Relaxed structures: Sb2Se3

In a sheet of Sb2Se3, every Se atom was replaced by S or Te. Each began in the structure of Sb2Se3, and the atoms and the in-plane lattice relaxed within its symmetry.

A sheet of Sb2S3, held on the lattice of Sb2Se3, relaxed in PBE (VASP):
10
Lattice="4.0364 0 0 0 10.472 0 0 0 18.0508" pbc="T T F"
S 1.009 1.922 6.466
Sb 3.027 0.379 7.314
S 3.027 4.804 7.438
Sb 1.009 3.569 8.509
S 1.009 9.042 8.522
S 3.027 1.43 9.529
Sb 3.027 6.903 9.542
S 1.009 5.668 10.613
Sb 1.009 10.093 10.736
S 3.027 8.55 11.585
